Relaxed structures: Sb4Se3

One point defect at a time was put into Sb4Se3: Se vacancy (3-fold site); H interstitial; O interstitial. The perfect cell has 28 atoms. Its lattice was held, and the atoms relaxed.

Sb4Se3 (R-3m), relaxed in r2SCAN+D3(BJ) (VASP):
{"group": "R-3m", "cell": {"a": 4.117, "c": 40.459}, "sites": [["Sb", "6c", 0, 0, 0.1469], ["Sb", "6c", 0, 0, 0.2884], ["Se", "3a", 0, 0, 0], ["Se", "6c", 0, 0, 0.4154]]}

A neutral Se vacancy (3-fold site) in Sb4Se3 (R-3m), 28-atom cell, relaxed in r2SCAN+D3(BJ) (VASP):
{"group": "R3m", "cell": {"a": 8.234, "c": 40.459}, "sites": [["Sb", "3a", 0, 0, 0.2098], ["Sb", "3a", 0, 0, 0.354], ["Sb", "3a", 0, 0, 0.6507], ["Sb", "3a", 0, 0, 0.7855], ["Sb", "9b", 0.0047, 0.5023, 0.2114], ["Sb", "9b", 0.0223, 0.5111, 0.7881], ["Sb", "9b", 0.1671, 0.3343, 0.9808], ["Sb", "9b", 0.1706, 0.3412, 0.6881], ["Se", "3a", 0, 0, 0.4979], ["Se", "3a", 0, 0, 0.9145], ["Se", "9b", 0.0024, 0.5012, 0.0858], ["Se", "9b", 0.1695, 0.3391, 0.2479], ["Se", "9b", 0.1702, 0.3404, 0.8331]]}

A neutral Se vacancy (3-fold site) in Sb4Se3 (R-3m), 28-atom cell, relaxed in rev-vdW-DF2 (VASP):
{"group": "R3m", "cell": {"a": 8.334, "c": 39.46}, "sites": [["Sb", "3a", 0, 0, 0.1457], ["Sb", "3a", 0, 0, 0.2877], ["Sb", "3a", 0, 0, 0.7145], ["Sb", "3a", 0, 0, 0.8507], ["Sb", "9b", 0.0009, 0.5005, 0.8538], ["Sb", "9b", 0.0073, 0.5037, 0.1451], ["Sb", "9b", 0.1684, 0.3368, 0.621], ["Sb", "9b", 0.177, 0.3539, 0.0469], ["Se", "3a", 0, 0, 0.0026], ["Se", "3a", 0, 0, 0.5829], ["Se", "9b", 0.003, 0.5015, 0.5825], ["Se", "9b", 0.0033, 0.5017, 0], ["Se", "9b", 0.1686, 0.3372, 0.75]]}

A neutral H interstitial in Sb4Se3 (R-3m), 28-atom cell, relaxed in r2SCAN+D3(BJ) (VASP):
{"group": "R3m", "cell": {"a": 8.234, "c": 40.459}, "sites": [["H", "3a", 0, 0, 0.7741], ["Sb", "3a", 0, 0, 0.1494], ["Sb", "3a", 0, 0, 0.2917], ["Sb", "3a", 0, 0, 0.7315], ["Sb", "3a", 0, 0, 0.8542], ["Sb", "9b", 0.0011, 0.5006, 0.1482], ["Sb", "9b", 0.167, 0.334, 0.0421], ["Sb", "9b", 0.1677, 0.3354, 0.1879], ["Sb", "9b", 0.1677, 0.3355, 0.6198], ["Se", "3a", 0, 0, 0.4138], ["Se", "3a", 0, 0, 0.5824], ["Se", "3a", 0, 0, 0.9978], ["Se", "9b", 0.0014, 0.5007, 0.9986], ["Se", "9b", 0.0044, 0.5022, 0.5837], ["Se", "9b", 0.1871, 0.3743, 0.7488]]}

A neutral H interstitial in Sb4Se3 (R-3m), 28-atom cell, relaxed in rev-vdW-DF2 (VASP):
{"group": "R3m", "cell": {"a": 8.334, "c": 39.46}, "sites": [["H", "3a", 0, 0, 0.725], ["Sb", "3a", 0, 0, 0.21], ["Sb", "3a", 0, 0, 0.3517], ["Sb", "3a", 0, 0, 0.6454], ["Sb", "3a", 0, 0, 0.7696], ["Sb", "9b", 0.0006, 0.5003, 0.7898], ["Sb", "9b", 0.001, 0.5005, 0.214], ["Sb", "9b", 0.003, 0.5015, 0.6452], ["Sb", "9b", 0.1669, 0.3337, 0.6866], ["Se", "3a", 0, 0, 0.0831], ["Se", "3a", 0, 0, 0.5018], ["Se", "3a", 0, 0, 0.9195], ["Se", "9b", 0.0005, 0.5002, 0.501], ["Se", "9b", 0.0377, 0.5188, 0.0822], ["Se", "9b", 0.1678, 0.3356, 0.2517]]}

A neutral O interstitial in Sb4Se3 (R-3m), 28-atom cell, relaxed in r2SCAN+D3(BJ) (VASP):
29
Lattice="8.2339 0 0 4.117 7.1308 0 0 4.7539 13.4863" pbc="T T T"
Se 6.178 3.477 0.014
Se 4.099 7.021 0.019
Se 8.219 6.998 0.033
Sb 2.049 1.114 1.85
Sb 4.098 4.721 1.752
Sb 8.218 4.677 1.792
Sb 6.157 1.11 1.876
Se 8.215 2.302 3.337
Se 6.13 5.905 3.279
Se 10.295 5.864 3.304
Se 4.102 2.269 3.36
Sb 2.008 3.596 5.902
Sb 6.244 3.857 5.893
Sb 4.033 7.197 5.851
Sb 8.248 7.248 5.88
Sb 6.139 8.33 7.415
Sb 10.259 8.561 7.37
Sb 4.061 4.836 7.487
O 8.608 6.266 7.61
Sb 8.277 4.354 7.857
Se 2.069 5.836 10.207
Se 6.174 5.839 10.162
Se 8.215 9.413 10.156
Se 4.103 9.309 10.261
Sb 8.219 7.036 11.604
Sb 4.114 6.994 11.706
Sb 6.188 10.578 11.737
Sb 10.276 10.559 11.703
Se 2.034 8.252 13.479

A neutral O interstitial in Sb4Se3 (R-3m), 28-atom cell, relaxed in rev-vdW-DF2 (VASP):
29
Lattice="8.3336 0 0 4.1668 7.2171 0 0 4.8114 13.1533" pbc="T T T"
Se 6.245 3.515 0.022
Se 8.319 7.103 0.038
Se 4.139 7.155 0.006
Sb 6.233 1.147 1.849
Sb 2.055 1.162 1.815
Sb 8.309 4.748 1.823
Sb 4.139 4.791 1.773
Se 4.148 2.371 3.335
Se 10.393 5.941 3.344
Se 6.193 5.991 3.29
Se 8.311 2.347 3.354
Sb 2.055 3.538 5.748
Sb 6.308 3.849 5.726
Sb 4.072 7.236 5.721
Sb 8.337 7.385 5.657
O 8.857 6.308 7.313
Sb 6.209 8.354 7.32
Sb 10.374 8.626 7.253
Sb 4.106 4.834 7.356
Sb 8.386 4.406 7.657
Se 6.247 5.902 9.813
Se 8.304 9.558 9.795
Se 2.1 5.905 9.876
Se 4.151 9.435 9.921
Sb 8.317 7.134 11.298
Sb 10.391 10.715 11.347
Sb 4.163 7.08 11.396
Sb 6.263 10.733 11.389
Se 2.048 8.35 13.144
